Relaxed structures: Li2AgIn

In Li2AgIn, every Ag atom was replaced by Cu or Cd. Each began in the structure of Li2AgIn, and the atoms and the lattice relaxed within its symmetry.

Li2AgIn (F-43m), relaxed in r2SCAN (VASP):
{"group": "F-43m", "cell": {"a": 6.535}, "sites": [["Ag", "4d", 0.25, 0.25, 0.75], ["In", "4a", 0, 0, 0], ["Li", "4b", 0, 0, 0.5], ["Li", "4c", 0.25, 0.25, 0.25]]}

Li2CuIn (F-43m), relaxed in PBEsol (GPAW):
{"group": "F-43m", "cell": {"a": 6.248}, "sites": [["Cu", "4d", 0.25, 0.25, 0.75], ["In", "4a", 0, 0, 0], ["Li", "4b", 0, 0, 0.5], ["Li", "4c", 0.25, 0.25, 0.25]]}

Li2CuIn (F-43m), relaxed in LDA (SIESTA):
{"group": "F-43m", "cell": {"a": 6.138}, "sites": [["Cu", "4d", 0.25, 0.25, 0.75], ["In", "4a", 0, 0, 0], ["Li", "4b", 0, 0, 0.5], ["Li", "4c", 0.25, 0.25, 0.25]]}

Li2CdIn (F-43m), relaxed in r2SCAN (VASP):
{"group": "F-43m", "cell": {"a": 6.717}, "sites": [["Cd", "4d", 0.25, 0.25, 0.75], ["In", "4a", 0, 0, 0], ["Li", "4b", 0, 0, 0.5], ["Li", "4c", 0.25, 0.25, 0.25]]}

Li2CuIn (F-43m), held on the lattice of Li2AgIn, relaxed in r2SCAN (VASP):
{"group": "F-43m", "cell": {"a": 6.535}, "sites": [["Cu", "4d", 0.25, 0.25, 0.75], ["In", "4a", 0, 0, 0], ["Li", "4b", 0, 0, 0.5], ["Li", "4c", 0.25, 0.25, 0.25]]}

Li2CuIn (F-43m), held on the lattice of Li2AgIn, relaxed in PBEsol (GPAW):
{"group": "F-43m", "cell": {"a": 6.486}, "sites": [["Cu", "4d", 0.25, 0.25, 0.75], ["In", "4a", 0, 0, 0], ["Li", "4b", 0, 0, 0.5], ["Li", "4c", 0.25, 0.25, 0.25]]}

Li2CuIn (F-43m), held on the lattice of Li2AgIn, relaxed in LDA (SIESTA):
{"group": "F-43m", "cell": {"a": 6.389}, "sites": [["Cu", "4d", 0.25, 0.25, 0.75], ["In", "4a", 0, 0, 0], ["Li", "4b", 0, 0, 0.5], ["Li", "4c", 0.25, 0.25, 0.25]]}
